Relaxed structures: ScPb2TaO6

Biaxial strain was applied to ScPb2TaO6 in the (100) plane. Positive strain is tensile. Indices refer to the conventional cell of the ordered crystal (Amm2). The atoms and the rest of the lattice relaxed, so that the only stress is the imposed one.

ScPb2TaO6 (Amm2), +1.5% biaxial strain in the (100) plane, relaxed in PBE (VASP):
{"group": "Cm", "cell": {"a": 6.039, "b": 5.937, "c": 8.101, "beta": 90.0}, "sites": [["O", "2a", 0.4554, 0, 0.5157], ["O", "2a", 0.4554, 0, 0.9901], ["O", "4b", 0.2155, 0.2326, 0.2529], ["O", "4b", 0.2256, 0.2547, 0.7529], ["Pb", "2a", 0.0598, 0, 0.4768], ["Pb", "2a", 0.0598, 0, 0.0288], ["Sc", "2a", 0.0028, 0.5, 0.2529], ["Ta", "2a", 0.0267, 0.5, 0.7529]]}

ScPb2TaO6 (Amm2), +3% biaxial strain in the (100) plane, relaxed in PBE (VASP):
{"group": "Cm", "cell": {"a": 6.129, "b": 6.025, "c": 8.021, "beta": 90.01}, "sites": [["O", "2a", 0.4523, 0, 0.99], ["O", "2a", 0.4524, 0, 0.5158], ["O", "4b", 0.212, 0.2323, 0.2529], ["O", "4b", 0.2246, 0.2578, 0.753], ["Pb", "2a", 0.0642, 0, 0.4775], ["Pb", "2a", 0.0642, 0, 0.028], ["Sc", "2a", 0.0046, 0.5, 0.2529], ["Ta", "2a", 0.0314, 0.5, 0.7529]]}

ScPb2TaO6 (Amm2), +4.5% biaxial strain in the (100) plane, relaxed in PBE (VASP):
{"group": "Amm2", "cell": {"a": 7.943, "b": 6.113, "c": 6.218}, "sites": [["O", "4c", 0.237, 0, 0.5504], ["O", "4d", 0, 0.239, 0.2764], ["O", "4e", 0.5, 0.2324, 0.7917], ["Pb", "4c", 0.2744, 0, 0.9316], ["Sc", "2b", 0.5, 0, 0.4929], ["Ta", "2a", 0, 0, 0.4645]]}

ScPb2TaO6 (Amm2), +4.5% biaxial strain in the (100) plane, other dimensions held, relaxed in PBE (VASP):
{"group": "Amm2", "cell": {"a": 8.183, "b": 6.113, "c": 6.218}, "sites": [["O", "4c", 0.2357, 0, 0.5478], ["O", "4d", 0, 0.2387, 0.2811], ["O", "4e", 0.5, 0.2317, 0.792], ["Pb", "4c", 0.2765, 0, 0.9269], ["Sc", "2b", 0.5, 0, 0.493], ["Ta", "2a", 0, 0, 0.4692]]}
